Relaxed structures: ZnO

In ZnO, one Zn atom in 24 was replaced by P, Co or As. All runs used one cell of 48 atoms, in which the atoms and the lattice relaxed.

P substituting for Zn in ZnO (P63mc), 1 in 24, relaxed in r2SCAN:
48
Lattice="3.3362 5.6497 5.2497 -6.4972 -0.0231 5.1651 3.2676 -5.577 5.2139" pbc="T T T"
Zn 0.056 -1.862 2.603
O -0.048 -1.863 4.571
O -1.585 0.989 4.56
O 1.632 1.034 4.605
Zn 0.159 -3.694 5.189
Zn -1.665 -0.905 5.169
Zn 1.521 -0.856 5.226
Zn -3.285 1.797 5.167
Zn -0.001 1.893 5.24
Zn 3.311 1.87 5.237
Zn 1.832 4.784 5.242
O 0.118 -3.729 7.117
O -1.621 -0.867 7.113
O -3.169 1.892 7.143
O 3.359 -3.647 7.209
O -4.822 -0.958 7.169
O 1.63 -0.891 7.239
O 0.091 1.914 7.216
O 3.339 1.897 7.24
O 1.783 4.738 7.2
Zn 3.298 -1.778 7.732
Zn 1.733 -4.605 7.793
Zn 0.005 -1.832 7.799
Zn -4.798 0.925 7.77
Zn -1.561 0.957 7.808
Zn 1.716 0.971 7.793
Zn 0.195 3.784 7.802
Zn -1.504 -4.49 7.859
Zn -3.167 -1.84 7.861
O -0.763 -2.321 9.449
O -3.17 3.706 9.712
O -1.631 -4.865 9.755
O -3.398 -1.818 9.823
O -1.522 0.938 9.799
O 5.072 1.027 9.794
O 0.122 3.694 9.751
O 3.19 -1.54 9.981
O 1.878 0.709 9.971
Zn -3.113 -3.693 10.348
Zn -1.661 -0.949 10.379
P 1.754 -0.87 10.453
Zn 0.074 1.865 10.451
Zn -1.527 4.556 10.454
O 1.881 -0.795 12.098
O -1.54 -0.885 12.386
O 0.17 1.926 12.398
Zn 0.069 -1.838 12.958
Zn -1.472 1.002 12.991

P substituting for Zn in ZnO (P63mc), 1 in 24, relaxed in PBEsol:
48
Lattice="3.3282 5.6393 5.2509 -6.4847 -0.0216 5.1666 3.2616 -5.5672 5.2143" pbc="T T T"
Zn 0.056 -1.857 2.605
O -0.046 -1.86 4.57
O -1.581 0.985 4.56
O 1.629 1.03 4.604
Zn 0.156 -3.688 5.195
Zn -1.661 -0.906 5.172
Zn 1.523 -0.857 5.228
Zn -3.274 1.794 5.172
Zn -0.001 1.887 5.246
Zn 3.302 1.871 5.24
Zn 1.825 4.775 5.244
O 0.113 -3.722 7.122
O -1.614 -0.87 7.115
O -3.163 1.886 7.145
O 3.351 -3.643 7.209
O -4.811 -0.954 7.166
O 1.631 -0.891 7.237
O 0.089 1.909 7.219
O 3.331 1.897 7.239
O 1.776 4.729 7.199
Zn 3.294 -1.778 7.746
Zn 1.728 -4.598 7.797
Zn 0.01 -1.828 7.804
Zn -4.79 0.924 7.775
Zn -1.559 0.952 7.813
Zn 1.713 0.969 7.798
Zn 0.188 3.778 7.802
Zn -1.507 -4.492 7.855
Zn -3.161 -1.837 7.861
O -0.734 -2.296 9.468
O -3.165 3.704 9.71
O 0.119 3.691 9.749
O -1.626 -4.846 9.753
O -3.383 -1.813 9.82
O -1.523 0.94 9.8
O 5.06 1.027 9.795
O 3.187 -1.547 9.973
O 1.868 0.715 9.964
Zn -3.108 -3.684 10.354
Zn -1.658 -0.939 10.391
P 1.736 -0.877 10.441
Zn 0.071 1.865 10.452
Zn -1.527 4.554 10.456
O 1.862 -0.801 12.099
O -1.538 -0.879 12.391
O 0.166 1.923 12.396
Zn 0.07 -1.834 12.958
Zn -1.473 1.004 12.996

P substituting for Zn in ZnO (P63mc), 1 in 24, relaxed in r2SCAN+rVV10:
48
Lattice="3.3172 5.6258 5.2272 -6.4734 -0.0223 5.1507 3.2548 -5.5625 5.1976" pbc="T T T"
Zn 0.055 -1.855 2.596
O -1.583 0.988 4.541
O -0.058 -1.859 4.556
O 1.621 1.028 4.588
Zn 0.156 -3.684 5.167
Zn -1.666 -0.898 5.152
Zn 1.504 -0.852 5.213
Zn -3.277 1.786 5.152
Zn -0.004 1.895 5.217
Zn 1.818 4.759 5.214
O 0.118 -3.721 7.09
O -1.614 -0.865 7.09
O -3.156 1.889 7.119
O 3.35 -3.639 7.185
O -4.8 -0.957 7.155
O 1.623 -0.89 7.219
O 0.086 1.91 7.188
O 3.324 1.886 7.214
O 1.769 4.717 7.166
Zn 3.287 -1.775 7.711
Zn -4.776 0.922 7.747
Zn 1.73 -4.594 7.764
Zn -1.494 -4.474 7.846
Zn -3.15 -1.836 7.848
Zn 0.006 -1.83 7.774
Zn -1.555 0.954 7.783
Zn 1.703 0.97 7.769
Zn 0.183 3.774 7.773
O -0.788 -2.336 9.405
O -1.629 -4.867 9.731
O -3.166 3.683 9.676
O 0.113 3.673 9.714
O -3.396 -1.814 9.802
O -1.516 0.926 9.768
O 5.047 1.014 9.756
O 3.164 -1.545 9.94
O 1.858 0.7 9.931
Zn -3.099 -3.685 10.318
Zn -1.657 -0.954 10.348
P 1.726 -0.878 10.41
Zn -3.176 1.831 10.368
Zn 0.08 1.85 10.413
Zn -1.53 4.522 10.427
O 1.856 -0.801 12.054
O -1.532 -0.886 12.345
O 0.169 1.916 12.355
Zn 0.081 -1.828 12.912
Zn -1.468 0.995 12.944

Co substituting for Zn in ZnO (P63mc), 1 in 24, spin-polarized, relaxed in r2SCAN:
{"group": "R3", "cell": {"a": 11.208, "c": 15.634}, "sites": [["Co", "3a", 0, 0, 0.8329], ["O", "3a", 0, 0, 0.2931], ["O", "3a", 0, 0, 0.6266], ["O", "3a", 0, 0, 0.9599], ["O", "9b", 0, 0.8334, 0.4598], ["O", "9b", 0, 0.3333, 0.7931], ["O", "9b", 0, 0.8329, 0.793], ["O", "9b", 0, 0.5, 0.9598], ["O", "9b", 0.1666, 0.3333, 0.6264], ["O", "9b", 0.1667, 0.8333, 0.9598], ["O", "9b", 0.1667, 0.1667, 0.1264], ["Zn", "3a", 0, 0, 0.1666], ["Zn", "3a", 0, 0, 0.5], ["Zn", "9b", 0, 0.3333, 0.9999], ["Zn", "9b", 0, 0.5, 0.1666], ["Zn", "9b", 0, 0.8334, 0.3333], ["Zn", "9b", 0, 0.5, 0.8332], ["Zn", "9b", 0.1666, 0.6667, 0.3332], ["Zn", "9b", 0.1666, 0.1666, 0.9998], ["Zn", "9b", 0.1667, 0.8333, 0.8333]]}

Co substituting for Zn in ZnO (P63mc), 1 in 24, spin-polarized, relaxed in PBEsol:
{"group": "R3", "cell": {"a": 11.185, "c": 15.647}, "sites": [["Co", "3a", 0, 0, 0.6664], ["O", "3a", 0, 0, 0.1263], ["O", "3a", 0, 0, 0.4595], ["O", "3a", 0, 0, 0.7918], ["O", "9b", 0.0001, 0.5, 0.4596], ["O", "9b", 0.0001, 0.3334, 0.9597], ["O", "9b", 0.0001, 0.5001, 0.1264], ["O", "9b", 0.0003, 0.8332, 0.293], ["O", "9b", 0.1653, 0.1653, 0.6267], ["O", "9b", 0.1667, 0.8332, 0.1264], ["O", "9b", 0.1667, 0.667, 0.6261], ["Zn", "3a", 0, 0, 0.0001], ["Zn", "3a", 0, 0, 0.3332], ["Zn", "9b", 0, 0.8333, 0.1667], ["Zn", "9b", 0, 0.8335, 0.8332], ["Zn", "9b", 0.0001, 0.5002, 0.6667], ["Zn", "9b", 0.0001, 0.3334, 0.8334], ["Zn", "9b", 0.0002, 0.5, 0.3334], ["Zn", "9b", 0.1665, 0.1665, 0.5001], ["Zn", "9b", 0.1667, 0.3336, 0.3336]]}

Co substituting for Zn in ZnO (P63mc), 1 in 24, spin-polarized, relaxed in r2SCAN+rVV10:
{"group": "R3", "cell": {"a": 11.173, "c": 15.587}, "sites": [["Co", "3a", 0, 0, 0.8329], ["O", "3a", 0, 0, 0.2931], ["O", "3a", 0, 0, 0.6266], ["O", "3a", 0, 0, 0.9598], ["O", "9b", 0, 0.3333, 0.7931], ["O", "9b", 0, 0.8334, 0.4598], ["O", "9b", 0, 0.833, 0.793], ["O", "9b", 0, 0.5, 0.9598], ["O", "9b", 0.1666, 0.3333, 0.6264], ["O", "9b", 0.1667, 0.8333, 0.9598], ["O", "9b", 0.1667, 0.1666, 0.1264], ["Zn", "3a", 0, 0, 0.1666], ["Zn", "3a", 0, 0, 0.5], ["Zn", "9b", 0, 0.3334, 0.6666], ["Zn", "9b", 0, 0.5, 0.1666], ["Zn", "9b", 0, 0.8334, 0.3333], ["Zn", "9b", 0, 0.5001, 0.8332], ["Zn", "9b", 0.1666, 0.6667, 0.3332], ["Zn", "9b", 0.1666, 0.1666, 0.9998], ["Zn", "9b", 0.1667, 0.3334, 0.8333]]}

As substituting for Zn in ZnO (P63mc), 1 in 24, relaxed in r2SCAN:
48
Lattice="3.2356 5.6458 5.1777 -6.4726 -0.0417 5.2231 3.2313 -5.7217 5.2614" pbc="T T T"
Zn -1.619 0.873 2.591
Zn 1.604 0.895 2.618
Zn 0.004 -1.943 2.678
O 0.097 -1.802 4.649
O -1.635 0.838 4.565
O 1.652 0.952 4.593
Zn 0.04 -3.709 5.236
Zn -1.633 -1.053 5.215
Zn -3.24 1.71 5.232
Zn -0.028 1.73 5.202
Zn 1.621 4.717 5.209
Zn 3.206 -3.816 5.254
Zn -4.946 -0.935 5.261
Zn 1.702 -0.909 5.258
O -0.052 1.808 7.142
O 3.296 1.862 7.138
O 0.005 -3.864 7.239
O -1.611 -1.06 7.23
O -4.869 -1.013 7.228
O -3.242 1.782 7.194
O 1.602 4.634 7.166
O 3.221 -3.848 7.253
O 1.634 -0.963 7.275
Zn -3.258 -1.977 7.849
Zn 0.021 -1.974 7.78
Zn 3.23 -1.975 7.801
Zn -1.615 0.828 7.822
Zn 4.85 0.885 7.828
Zn 1.642 0.958 7.78
Zn -3.285 3.639 7.797
Zn 0.062 3.62 7.851
O 1.618 1.619 9.56
O -1.662 -4.805 9.805
O -3.19 -1.98 9.848
O -1.578 0.84 9.805
O 4.823 0.85 9.82
O -3.287 3.717 9.75
O -0.114 3.835 9.776
O 0.17 -2.036 9.94
O 3.053 -2.015 9.929
As 1.606 -0.988 10.421
Zn -3.186 1.846 10.407
Zn -0.04 1.933 10.419
Zn -1.621 -0.999 10.471
O 1.608 -1.17 12.253
O -0.004 1.776 12.399
O -1.621 -1.063 12.451
Zn 1.609 0.869 13.02

As substituting for Zn in ZnO (P63mc), 1 in 24, relaxed in PBEsol:
48
Lattice="3.2318 5.6373 5.1831 -6.4605 -0.0397 5.2236 3.2263 -5.7071 5.2611" pbc="T T T"
Zn -1.61 0.882 2.595
Zn 1.606 0.899 2.62
Zn 0.007 -1.925 2.665
O 0.078 -1.818 4.637
O -1.627 0.848 4.568
O 1.646 0.941 4.595
Zn 0.048 -3.707 5.247
Zn -1.626 -1.033 5.225
Zn -3.237 1.715 5.234
Zn -0.02 1.739 5.214
Zn 1.626 4.711 5.208
Zn 3.21 -3.809 5.254
Zn -4.919 -0.942 5.253
Zn 1.683 -0.918 5.26
O 3.278 1.866 7.15
O 0.009 -3.848 7.243
O 3.222 -3.835 7.248
O -4.853 -1.003 7.22
O -1.609 -1.042 7.23
O -3.232 1.792 7.194
O -0.043 1.821 7.157
O 1.604 4.64 7.165
O 1.626 -0.959 7.272
Zn 0.014 -1.965 7.796
Zn 3.226 -1.964 7.805
Zn -1.611 0.841 7.831
Zn 4.84 0.893 7.834
Zn 1.636 0.962 7.79
Zn -3.274 3.649 7.8
Zn 0.051 3.646 7.838
Zn -3.249 -1.963 7.855
O 1.621 1.472 9.629
O -1.652 -4.8 9.801
O -3.192 -1.972 9.849
O -1.581 0.846 9.81
O 4.826 0.856 9.821
O -3.269 3.711 9.754
O -0.087 3.811 9.772
O 0.131 -2.032 9.923
O 3.085 -2.008 9.913
As 1.602 -0.966 10.398
Zn -3.188 1.843 10.416
Zn -0.042 1.927 10.43
Zn -1.624 -0.993 10.476
O 1.606 -1.13 12.267
O -0.006 1.788 12.408
O -1.617 -1.047 12.454
Zn 1.608 0.875 13.022

As substituting for Zn in ZnO (P63mc), 1 in 24, relaxed in r2SCAN+rVV10:
48
Lattice="3.2253 5.6259 5.1618 -6.453 -0.0401 5.2061 3.2207 -5.6982 5.2418" pbc="T T T"
Zn -1.613 0.865 2.581
Zn 1.6 0.892 2.61
Zn 0.001 -1.939 2.677
O -1.632 0.833 4.549
O 0.102 -1.788 4.64
O 1.65 0.955 4.579
Zn 3.191 -3.8 5.236
Zn 0.039 -3.691 5.22
Zn -1.63 -1.052 5.197
Zn -4.94 -0.924 5.25
Zn 1.704 -0.898 5.246
Zn -3.231 1.706 5.212
Zn -0.029 1.726 5.181
Zn 1.61 4.694 5.192
O -0.055 1.802 7.115
O 3.287 1.856 7.113
O 1.596 4.612 7.144
O 0.004 -3.851 7.214
O 3.21 -3.833 7.229
O -1.609 -1.059 7.206
O -4.857 -1.009 7.209
O -3.231 1.776 7.168
O 1.629 -0.958 7.257
Zn -3.251 -1.971 7.823
Zn 0.02 -1.968 7.757
Zn 3.223 -1.966 7.778
Zn -1.611 0.823 7.793
Zn 4.835 0.88 7.803
Zn 1.636 0.958 7.752
Zn -3.269 3.628 7.77
Zn 0.058 3.605 7.829
O 1.612 1.641 9.519
O -3.279 3.707 9.717
O -0.123 3.83 9.747
O -1.661 -4.78 9.77
O -3.18 -1.97 9.815
O -1.57 0.837 9.77
O 4.804 0.846 9.789
O 0.171 -2.022 9.903
O 3.041 -2 9.893
Zn -1.611 -0.997 10.433
As 1.601 -0.968 10.379
Zn -3.17 1.844 10.371
Zn -0.043 1.932 10.385
O 1.605 -1.157 12.208
O -1.614 -1.057 12.408
O -0.005 1.769 12.358
Zn 1.604 0.859 12.975
